Relaxed structures: In2Al

In In2Al, one Al atom in 8 was replaced by Ga, Ge or Cd. All runs used one cell of 24 atoms, in which the atoms and the lattice relaxed.

In2Al (C2/c), relaxed in PBEsol:
{"group": "C2/c", "cell": {"a": 8.981, "b": 6.996, "c": 5.629, "beta": 128.8}, "sites": [["Al", "4e", 0, 0.5, 0.75], ["In", "8f", 0.1557, 0.1556, 0.6557]]}

In2Al (C2/c), relaxed in HSE06:
{"group": "C2/c", "cell": {"a": 9.076, "b": 7.082, "c": 5.673, "beta": 128.67}, "sites": [["Al", "4e", 0, 0.5, 0.25], ["In", "8f", 0.1564, 0.1563, 0.6564]]}

Ga substituting for Al in In2Al (C2/c), 1 in 8, relaxed in r2SCAN:
{"group": "F222", "cell": {"a": 11.305, "b": 14.09, "c": 14.103}, "sites": [["Al", "4a", 0, 0, 0], ["Al", "4c", 0.25, 0.25, 0.25], ["Al", "4d", 0.25, 0.25, 0.75], ["Al", "8e", 0.2491, 0, 0.5], ["Al", "8j", 0, 0.25, 0.25], ["Ga", "4b", 0, 0, 0.5], ["In", "16k", 0.1254, 0.0778, 0.673], ["In", "16k", 0.1254, 0.173, 0.4221], ["In", "16k", 0.1254, 0.1713, 0.9214], ["In", "16k", 0.1254, 0.0785, 0.1712]]}

Ga substituting for Al in In2Al (C2/c), 1 in 8, relaxed in PBEsol:
{"group": "F222", "cell": {"a": 11.235, "b": 14.016, "c": 14.02}, "sites": [["Al", "4b", 0, 0, 0.5], ["Al", "4c", 0.25, 0.25, 0.25], ["Al", "4d", 0.25, 0.25, 0.75], ["Al", "8e", 0.2491, 0, 0], ["Al", "8j", 0, 0.25, 0.75], ["Ga", "4a", 0, 0, 0], ["In", "16k", 0.1249, 0.0774, 0.1731], ["In", "16k", 0.125, 0.1731, 0.9226], ["In", "16k", 0.1255, 0.0782, 0.6715], ["In", "16k", 0.1255, 0.1716, 0.4217]]}

Ga substituting for Al in In2Al (C2/c), 1 in 8, relaxed in HSE06:
{"group": "I422", "cell": {"a": 10.031, "c": 11.344}, "sites": [["Al", "2b", 0, 0, 0.5], ["Al", "4c", 0, 0.5, 0], ["Al", "4d", 0, 0.5, 0.25], ["Al", "4e", 0, 0, 0.2502], ["Ga", "2a", 0, 0, 0], ["In", "16k", 0.093, 0.25, 0.3748], ["In", "16k", 0.0947, 0.2505, 0.8745]]}

Ge substituting for Al in In2Al (C2/c), 1 in 8, relaxed in r2SCAN:
24
Lattice="9.0506 0 -0.1313 -3.5131 7.0384 4.4767 -3.5131 -7.0384 4.4767" pbc="T T T"
Ge 3.647 -0.003 1.054
In 6.462 1.094 1.435
In -0.881 -1.109 2.927
In 3.62 2.449 2.86
Al 1.89 0 3.292
Al -2.635 -3.519 3.357
Al -2.635 3.52 3.358
In 0.161 -4.589 3.724
In 4.686 -1.094 3.697
In 0.139 2.406 3.728
In -2.681 -5.944 5.149
In 1.885 -2.405 5.097
In 1.883 4.588 5.074
In -2.636 1.109 5.163
Al 0.134 0 5.53
Al -4.391 -3.52 5.596
Al -4.391 3.519 5.596
In 2.903 1.109 5.897
In -1.617 -2.405 5.963
In -1.615 4.588 5.986
In 0.128 2.406 7.333
In -4.418 -1.094 7.363
Al -1.623 0 7.768
In 1.148 -1.109 8.134

Ge substituting for Al in In2Al (C2/c), 1 in 8, relaxed in PBEsol:
24
Lattice="8.998 0 -0.141 -3.4978 6.9895 4.4584 -3.4978 -6.9895 4.4584" pbc="T T T"
Ge 3.625 0.003 1.044
In 6.419 1.079 1.429
In 3.596 2.436 2.831
In -0.877 -1.099 2.911
Al -2.623 -3.496 3.344
Al 1.881 -0.001 3.267
Al -2.624 3.494 3.344
In 0.155 -4.554 3.716
In 4.664 -1.08 3.667
In 0.137 2.388 3.706
In -2.668 -5.91 5.118
In 1.867 -2.39 5.066
In -2.63 1.099 5.144
In 1.853 4.554 5.051
Al 0.127 0.001 5.503
Al -4.372 -3.495 5.573
Al -4.372 3.496 5.573
In -1.614 -2.39 5.939
In 2.883 1.099 5.861
In -1.6 4.554 5.954
In -4.41 -1.08 7.338
In 0.116 2.388 7.299
Al -1.628 -0.001 7.738
In 1.13 -1.099 8.094

Ge substituting for Al in In2Al (C2/c), 1 in 8, relaxed in HSE06:
24
Lattice="9.0941 0 -0.1254 -3.5269 7.0797 4.4929 -3.5269 -7.0797 4.4929" pbc="T T T"
Ge 3.665 -0.008 1.061
In 6.484 1.096 1.451
In -0.879 -1.117 2.938
In 3.642 2.459 2.862
Al 1.9 0.001 3.309
Al -2.646 -3.539 3.369
Al -2.645 3.541 3.37
In 4.714 -1.096 3.707
In 0.144 2.417 3.742
In 0.162 -4.621 3.751
In 1.9 -2.414 5.117
In 1.887 4.619 5.101
In -2.681 -5.983 5.163
In -2.643 1.117 5.187
Al -4.409 -3.54 5.616
Al 0.138 -0.001 5.553
Al -4.409 3.54 5.616
In 2.92 1.117 5.92
In -1.623 -2.414 5.989
In -1.61 4.619 6.005
In -4.438 -1.096 7.4
In 0.133 2.417 7.365
Al -1.623 0.001 7.798
In 1.156 -1.117 8.169

Cd substituting for Al in In2Al (C2/c), 1 in 8, relaxed in r2SCAN:
{"group": "F222", "cell": {"a": 11.318, "b": 14.145, "c": 14.157}, "sites": [["Al", "4a", 0, 0, 0], ["Al", "4b", 0, 0, 0.5], ["Al", "4c", 0.25, 0.25, 0.25], ["Al", "8e", 0.25, 0, 0.5], ["Al", "8j", 0.0043, 0.25, 0.25], ["Cd", "4d", 0.25, 0.25, 0.75], ["In", "16k", 0.12, 0.0769, 0.6696], ["In", "16k", 0.12, 0.1696, 0.923], ["In", "16k", 0.1267, 0.1732, 0.4228], ["In", "16k", 0.1267, 0.0771, 0.1731]]}

Cd substituting for Al in In2Al (C2/c), 1 in 8, relaxed in PBEsol:
{"group": "F222", "cell": {"a": 11.163, "b": 14.12, "c": 14.122}, "sites": [["Al", "4a", 0, 0, 0], ["Al", "4b", 0, 0, 0.5], ["Al", "4c", 0.25, 0.25, 0.25], ["Al", "8e", 0.25, 0, 0.5], ["Al", "8j", 0.0032, 0.25, 0.25], ["Cd", "4d", 0.25, 0.25, 0.75], ["In", "16k", 0.122, 0.0765, 0.6709], ["In", "16k", 0.122, 0.1709, 0.9235], ["In", "16k", 0.1258, 0.1731, 0.4225], ["In", "16k", 0.1258, 0.0774, 0.1731]]}

Cd substituting for Al in In2Al (C2/c), 1 in 8, relaxed in HSE06:
{"group": "F222", "cell": {"a": 11.298, "b": 14.276, "c": 14.278}, "sites": [["Al", "4a", 0, 0, 0], ["Al", "4c", 0.25, 0.25, 0.25], ["Al", "4d", 0.25, 0.25, 0.75], ["Al", "8e", 0.2455, 0, 0], ["Al", "8j", 0, 0.25, 0.75], ["Cd", "4b", 0, 0, 0.5], ["In", "16k", 0.1236, 0.0768, 0.1726], ["In", "16k", 0.1236, 0.1725, 0.9231], ["In", "16k", 0.129, 0.173, 0.4199], ["In", "16k", 0.129, 0.0801, 0.673]]}
